Relaxed structures: PdNi7Ge4Si4

The amount of Pb in PdNi7Ge4Si4 was varied, by putting it in place of one Ge atom (next to 6 Ni and 2 Si) in cells of 32 and 16 atoms. In each cell the atoms and the lattice relaxed.

Pb substituting for Ge (next to 6 Ni and 2 Si) in PdNi7Ge4Si4 (Pm), 12.5% Pb, relaxed in r2SCAN:
32
Lattice="5.3555 0 5.8391 -5.3775 0 5.8596 -5.3665 -6.7921 0.0102" pbc="T T T"
Ni -2.712 -1.793 1.75
Ni -2.813 -4.887 1.801
Ge 1.088 0 2.384
Si -4.467 -3.42 2.476
Ge -6.344 -5.17 3.39
Ge -0.979 -5.093 3.371
Ge -0.978 -1.622 3.38
Ni -2.81 0 4.041
Pd -2.714 -3.359 4.081
Ni 2.717 0 4.092
Ni 0.228 0 4.661
Ni -5.336 -3.429 4.79
Ni 0.031 -3.363 4.78
Si -3.674 -5.119 5.425
Si -3.807 -1.676 5.406
Si 1.692 -1.674 5.415
Ge 3.673 0 6.341
Si -7.02 -3.401 6.361
Si -1.654 -3.391 6.351
Pb -1.642 0 6.374
Ni -0.053 -5.042 6.954
Ni -5.301 -4.942 6.976
Ni 0.066 -1.85 6.966
Ni -5.419 -1.75 6.964
Ni -2.723 -4.999 7.599
Ni -2.824 -1.905 7.65
Ge 1.029 0 8.193
Si -4.478 -3.372 8.326
Ge -0.99 -1.699 9.22
Pd -2.725 -3.433 9.93
Ni 0.006 0 10.601
Si -3.818 -5.116 11.255

Pb substituting for Ge (next to 6 Ni and 2 Si) in PdNi7Ge4Si4 (Pm), 12.5% Pb, relaxed in PBEsol:
32
Lattice="5.3677 0 5.7848 -5.391 0 5.8063 -5.3794 -6.7503 0.0107" pbc="T T T"
Ni -2.831 -4.862 1.802
Ni -2.728 -1.784 1.751
Ge 1.08 0 2.353
Si -4.48 -3.394 2.452
Ge -0.982 -5.063 3.346
Ge -6.36 -5.15 3.371
Ge -0.98 -1.601 3.361
Pd -2.71 -3.33 4.034
Ni -2.813 0 3.986
Ni 2.73 0 4.027
Ni 0.242 0 4.648
Ni -5.341 -3.411 4.75
Ni 0.039 -3.339 4.739
Si -3.67 -5.084 5.365
Si -3.815 -1.665 5.352
Si 1.709 -1.666 5.354
Si -7.04 -3.386 6.309
Si -1.661 -3.365 6.298
Pb -1.657 0 6.324
Ge 3.68 0 6.294
Ni -0.064 -5.008 6.879
Ni -5.317 -4.916 6.891
Ni 0.063 -1.834 6.881
Ni -5.443 -1.742 6.89
Ni -2.74 -4.966 7.546
Ni -2.843 -1.888 7.597
Ge 1.025 0 8.101
Si -4.492 -3.356 8.247
Ge -0.993 -1.687 9.142
Pd -2.722 -3.42 9.83
Ni 0.012 0 10.517
Si -3.827 -5.086 11.148

Pb substituting for Ge (next to 6 Ni and 2 Si) in PdNi7Ge4Si4 (Pm), 25% Pb, relaxed in r2SCAN:
16
Lattice="5.4534 0 -0.0117 -0.0127 0 5.9187 0 -6.7639 0" pbc="T T T"
Si 3.783 -3.382 0.484
Pb 3.822 0 0.528
Ni 0.06 -4.875 1.145
Ni 0.06 -1.889 1.145
Ni 2.609 -4.843 1.809
Ni 2.609 -1.921 1.809
Ge 1.093 0 2.361
Si 0.919 -3.382 2.585
Ge 4.436 -5.103 3.381
Ge 4.436 -1.661 3.381
Pd 2.706 -3.382 4.148
Ni 2.651 0 4.073
Ni 0.163 0 4.662
Ni 0.031 -3.382 4.842
Si 1.622 -5.086 5.464
Si 1.622 -1.678 5.464

Pb substituting for Ge (next to 6 Ni and 2 Si) in PdNi7Ge4Si4 (Pm), 25% Pb, relaxed in PBEsol:
16
Lattice="5.4656 0 -0.0136 -0.0148 0 5.868 0 -6.7158 0" pbc="T T T"
Si 3.787 -3.358 0.483
Pb 3.821 0 0.529
Ni 0.055 -4.84 1.119
Ni 0.055 -1.875 1.119
Ni 2.604 -4.812 1.808
Ni 2.604 -1.904 1.808
Ge 1.084 0 2.327
Si 0.917 -3.358 2.565
Ge 4.446 -5.074 3.358
Ge 4.446 -1.642 3.358
Ni 2.663 0 4.013
Pd 2.721 -3.358 4.104
Ni 0.173 0 4.65
Ni 0.033 -3.358 4.801
Si 1.633 -5.05 5.411
Si 1.633 -1.666 5.411
